Crystal record: RbV4O8 (Cm)

The starting structure is that of KCr4O8 (I4/m), with Cr replaced by V, and K replaced by Rb.

VASP relaxed the atoms and the lattice in PBE+U, with PBE PAW potentials (O, V_pv, Rb_sv), a 520 eV cutoff, Gaussian smearing of 0.05 eV, U = 3.25 eV on V d and 7×7×7 k-points along the computed cell's own vectors. r2SCAN was run once at that geometry, with no U, from the same starting spins. The spins are collinear and spin–orbit coupling is left out, so no moment has an orbital part. An atom's moment is the part within a sphere round it, so the atoms' moments needn't add up to the cell's. In a test, such moments on V to Ni lay typically 0.2 to 0.4 μB from measured ordered moments. In a test, a search of spin orders like the one below ended with antiparallel spins for three in four known antiferromagnets, and with parallel ones for seven in eight ferromagnets.

Computing times, on virtual CPUs of a shared Intel Xeon server
Method | k-points | Work | Runs | Total CPU time
PBE+U (VASP) | 7×7×7 | 1 cell of 13 atoms, relaxed | 17 | 14 h
r2SCAN (VASP) | 7×7×7 | 1 cell of 13 atoms, fixed geometry | 1 | 2.7 h
A total includes any relaxation, mostly from another method's geometry, and further runs for band edges, spin states, other properties or references, whose cells and meshes can differ.

The PBE+U formation energy is against the pure elements, each relaxed by the same method but with no U on V. It includes the fitted corrections of Wang et al. (2021) that the Materials Project uses: −0.687 eV for each O and −1.700 eV for each V. In a test on known compounds, such values lay typically 0.05 eV per atom from measured enthalpies, and over 0.18 in one case of ten. It doesn't show whether the crystal is stable against other compounds.

The crystal is monoclinic (Cm). Its 13-atom cell in JSON:
{"lattice_angstrom": [[0.0, 0.0, -3.0912], [4.9784, -5.0297, -1.5456], [-5.0212, -5.0725, 1.5456]], "species": ["O", "O", "O", "O", "O", "O", "O", "O", "V", "V", "V", "V", "Rb"], "fractional": [[0.8472, 0.9554, 0.641], [0.1632, 0.0483, 0.366], [0.7975, 0.3595, 0.9457], [0.2025, 0.6401, 0.0363], [0.4749, 0.3662, 0.3073], [0.5383, 0.6309, 0.6988], [0.8329, 0.7138, 0.3709], [0.173, 0.2968, 0.6339], [0.6595, 0.1867, 0.4969], [0.3486, 0.8175, 0.506], [0.8439, 0.5054, 0.1844], [0.1683, 0.4938, 0.8216], [0.504, 0.0011, 0.0003]]}

Spin moments in μB, in the same order of atoms:
PBE+U: −0.03 −0.04 −0.02 −0.05 −0.08 −0.04 −0.04 −0.04 1.13 1.08 1.85 1.08 0.00
r2SCAN: −0.03 −0.04 −0.02 −0.06 −0.09 −0.05 −0.05 −0.05 1.20 1.12 1.68 1.13 0.00

Property | Method and value
Net spin moment of the 13-atom cell | PBE+U gives 5.00 μB, r2SCAN gives 5.00 μB
Formation energy | PBE+U gives −2.490 eV/atom
Volume | PBE+U gives 12.01 Å³ per atom

In PBE+U the state given has parallel spins, and a gap at the computed k-points. Its spins started with sizes of 3 μB on V. The crystal was first relaxed from a start with parallel spins, and two other patterns of signs were then tried at that geometry. The first state was taken further. The nearest other had antiparallel spins that cancel, and lay within 1 meV per atom of V of it, above or below. So small a difference leaves the true order open. While the symmetry was kept, the lowest of these states had partly filled d levels and no gap. So it was relaxed again with no symmetry, which lets the d orbitals fill otherwise. That lowered it by 27 meV per atom, and gave the structure and values here. The orders weren't compared again. Any distortions of under 0.02 Å were then averaged out. The crystal started in the space group I4/m and ended in Cm. That change may belong to this one state at 0 K, and need not be seen in a sample.